Crystal record: Ta2VN3 (P3)

The starting structure is that of TaN (P-62m), with 1/3 of the Ta replaced by V in one ordered arrangement.

How was it computed?
The geometry is from PBE (420 eV cutoff) under symmetry constraints. Values from the machine-learned potential PET-OMAD-S and r2SCAN follow a separate relaxation.

Computing times, on virtual CPUs of a shared Intel Xeon (Granite Rapids) server
Method | k-points | One run
PBE | 8×8×6 | 70 s on 2 CPUs
r2SCAN | 8×8×6 | 79 s on 1 CPU
PET-OMAD-S | n/a | under 1 s on 1 CPU
One run is the wall time to compute the 12-atom cell from scratch, at fixed geometry with those k-points, plus any analysis of its bands, orbitals and charges, which differs between methods.

The density of states is a broadened average over interpolated bands, and can be 20% or more from the value at the Fermi level itself.

Where are the atoms?
{"space_group": "P3 (No. 143)", "abc_angstrom": [5.14, 5.14, 5.715], "angles": [90, 90, 120], "sites": [["N", "3d", 0.3942, 0.0033, 0.9964], ["N", "3d", 0.3801, 0.0029, 0.5038], ["V", "1a", 0, 0, 0.4965], ["V", "1c", 0.6667, 0.3333, 0.7484], ["Ta", "1a", 0, 0, 0.0009], ["Ta", "1b", 0.3333, 0.6667, 0.2522], ["Ta", "1c", 0.6667, 0.3333, 0.2539], ["Ta", "1b", 0.3333, 0.6667, 0.7474]]}

What does the calculation predict?
Method | Formation energy (eV/atom) | Bulk modulus (GPa) | Density of states within 0.4 eV of E_F (states/eV per atom)
PBE | −1.096 | n/a | 0.19
PET-OMAD-S | −1.266 | 302 | n/a
r2SCAN | −1.285 | n/a | 0.17

What is known of its stability?
At 0 K, PBE finds no imaginary vibration at the zone centre.